LaScO2Te (I4mm)

This crystal was built from LaYO2Te (I4mm) by replacing Y by Sc.

Our DFT code relaxed the cell in PBEsol, with our DFT code's soft PAW datasets, plane waves to 420 eV, Gaussian smearing of 0.02 eV. A copy was also relaxed with the hybrid HSE06 (VASP) and the machine-learned potential PET-OMat-S.

Computing times, on virtual CPUs of a shared AMD EPYC server
Method | k-points | One run
PBEsol (our DFT code) | 6×6×6 | 15 s on 1 CPU
r2SCAN (our DFT code) | 6×6×6 | 21 s on 1 CPU
SCAN+rVV10 (VASP) | 6×6×6 | not given
sX-LDA (VASP) | 3×3×3 | not given
HSE06 (VASP) | 4×4×4 | not given
PET-OMat-S | n/a | under 1 s on 1 CPU
One run is the wall time to compute the 5-atom cell from scratch, at fixed geometry with those k-points, plus any analysis of its bands, orbitals and charges, which differs between methods. Semilocal runs correct the energies, forces and stresses of HSE06 (VASP) for a coarse k-mesh, and a single run's time leaves them out.

A machine-learned potential finds that this structure, once disturbed, distorts and gains at least 49 meV per atom. Spin-orbit coupling is left out of the properties listed below, though the crystal holds Te. The HSE06 k-mesh is coarse, which can put its gap about 0.05 eV off.

The crystal is tetragonal (I4mm). Its primitive cell in extended XYZ format, in Å:
5
Lattice="0 -3.879 0 -3.879 0 0 1.9395 -1.9395 -6.1993" pbc="T T T"
O -1.94 -3.879 -1.284
O 0 -1.94 -1.284
Sc -1.94 -1.94 -2.11
Te 0 -3.879 -4.146
La -1.94 -1.94 -6.145

Sc has 4 O at 2.11 and 4 Te at 3.42 Å.

At 0 K, PBEsol finds it unstable against strain, though LDA in the program VASP finds no imaginary vibration at the zone centre.

Band gap (eV): PBEsol gives 0.92, HSE06 gives 1.62
Formation energy (eV/atom): PBEsol gives −2.869, HSE06 gives −3.026
Volume per atom (Å³): PBEsol gives 18.66, HSE06 gives 19.19, PET-OMat-S gives 19.45
Mean static permittivity: PBEsol gives 31.8
Harmonic-mean electron mass (m_e): PBEsol gives 1.391, HSE06 gives 1.387
Harmonic-mean hole mass (m_e): PBEsol gives 0.47, HSE06 gives 0.48

In PBEsol the gap is indirect; the valence edge is mainly Te p; the conduction edge is mainly Sc d.